Computed properties of PbC3O8 (Cmmm)

This crystal was built from PbSi3O8 (Cmmm; itself made from SiO2 by substitution) by replacing Si by C.

Structure relaxed by PBE in a DFT program. Relaxed separately: the machine-learned potential MACE-MPA-0.

Computing times, on virtual CPUs of a shared Intel Xeon (Granite Rapids) server
Method | k-points | One run
PBE | 9×9×7 | 1.7 min on 1 CPU
MACE-MPA-0 | n/a | under 1 s on 1 CPU
One run is the wall time to compute the 12-atom cell from scratch, at fixed geometry with those k-points, plus any analysis of its bands, orbitals and charges, which differs between methods.

An atom moved by 0.9 Å as the cell relaxed, so its bonds may not be those that it was built with. The cell's proportions changed by 77% as it relaxed. A machine-learned potential finds that this structure, once disturbed, distorts and gains at least 997 meV per atom. The density of states is a broadened average over interpolated bands, and can be 20% or more from the value at the Fermi level itself. The formation energy's elemental references include diamond-cubic C.

The crystal is orthorhombic (Cmmm). Its primitive cell in extended XYZ format, in Å:
12
Lattice="2.4355 -3.1144 0 2.4355 3.1144 0 0 0 8.2089" pbc="T T T"
O 2.436 1.065 0
O 1.26 0 1.638
O 2.436 -1.065 0
O 3.611 0 1.638
O 2.436 1.141 4.104
O 1.26 0 6.57
O 2.436 -1.141 4.104
O 3.611 0 6.57
C 2.436 0 1.062
C 0 0 0
C 2.436 0 7.147
Pb 0 0 4.104

Property | Method and value
Formation energy (eV/atom) | PBE gives 0.059, MACE-MPA-0 gives −0.091
Volume per atom (Å³) | PBE gives 10.38, MACE-MPA-0 gives 10.43
Density of states within 0.4 eV of E_F (states/eV per atom) | PBE gives 0.48
Highest phonon at Γ (cm⁻¹) | PBE gives 1262, MACE-MPA-0 gives 1168

It has no band gap in PBE, and the states at the Fermi level are mainly O p.

At 0 K, PBE finds it unstable, with imaginary vibration at the zone centre (down to 616i cm⁻¹). In PBE it is unstable against its elements.